Relaxed structures: MoFe2Pt3

Films of MoFe2Pt3 were cut with (110) or (101) faces. Each has the bulk's composition, and bare surfaces. Indices refer to the conventional cell of the ordered crystal (P4/mmm). On the tetragonal axes of the simpler crystal in which Fe and Mo aren't told apart, (110) is of the type {110} and (101) is of the type {301}. The in-plane lattice was held at the bulk's, and all atoms relaxed.

The (110) surface of MoFe2Pt3 (P4/mmm), 7.6 Å film, spin-polarized, relaxed in r2SCAN:
24
Lattice="11.5723 0 0 0 3.8534 0 0 0 18.7305" pbc="T T F"
Pt 2.066 0 6.509
Pt 5.786 0 6.506
Pt 9.507 0 6.509
Mo 0 1.927 6.548
Fe 3.944 1.927 6.572
Fe 7.628 1.927 6.572
Mo 0 0 8.203
Fe 3.9 0 8.388
Fe 7.672 0 8.388
Pt 1.973 1.927 8.408
Pt 5.786 1.927 8.409
Pt 9.599 1.927 8.408
Pt 1.973 0 10.323
Pt 5.786 0 10.321
Pt 9.599 0 10.323
Fe 3.9 1.927 10.342
Fe 7.672 1.927 10.342
Mo 0 1.927 10.528
Mo 0 0 12.183
Fe 3.944 0 12.158
Fe 7.628 0 12.158
Pt 2.066 1.927 12.222
Pt 5.786 1.927 12.225
Pt 9.507 1.927 12.222

The (101) surface of MoFe2Pt3 (P4/mmm), 10.5 Å film, spin-polarized, relaxed in r2SCAN:
24
Lattice="11.8887 0 0 0 2.7247 0 0 0 22.671" pbc="T T F"
Pt 1.66 1.362 6.509
Fe 7.451 0 6.673
Pt 5.385 1.362 7.328
Mo 11.439 0 7.52
Pt 9.182 1.362 8.047
Fe 3.235 0 8.091
Fe 6.847 0 9.041
Pt 1.135 1.362 9.269
Mo 10.697 0 9.953
Pt 4.569 1.362 9.962
Pt 8.41 1.362 10.793
Fe 2.578 0 11.068
Fe 6.174 0 11.603
Pt 0.342 1.362 11.878
Mo 9.944 0 12.718
Pt 4.183 1.362 12.709
Pt 7.617 1.362 13.402
Fe 1.905 0 13.63
Fe 5.517 0 14.58
Pt 11.458 1.362 14.624
Mo 9.202 0 15.151
Pt 3.367 1.362 15.343
Fe 1.301 0 15.998
Pt 7.092 1.362 16.162

The (101) surface of MoFe2Pt3 (P4/mmm), 10.5 Å film, spin-polarized, relaxed in PBEsol:
24
Lattice="11.7597 0 0 0 2.7013 0 0 0 22.671" pbc="T T F"
Pt 1.649 1.351 6.574
Fe 7.321 0 6.717
Pt 5.29 1.351 7.394
Mo 11.276 0 7.514
Pt 9.039 1.351 8.092
Fe 3.175 0 8.189
Fe 6.752 0 9.097
Pt 1.079 1.351 9.262
Mo 10.552 0 9.967
Pt 4.554 1.351 10.004
Pt 8.301 1.351 10.817
Fe 2.535 0 11.031
Fe 6.122 0 11.64
Pt 0.356 1.351 11.854
Mo 9.864 0 12.704
Pt 4.103 1.351 12.667
Pt 7.578 1.351 13.409
Fe 1.905 0 13.574
Fe 5.482 0 14.482
Pt 11.378 1.351 14.579
Mo 9.14 0 15.157
Pt 3.367 1.351 15.277
Fe 1.336 0 15.954
Pt 7.008 1.351 16.097
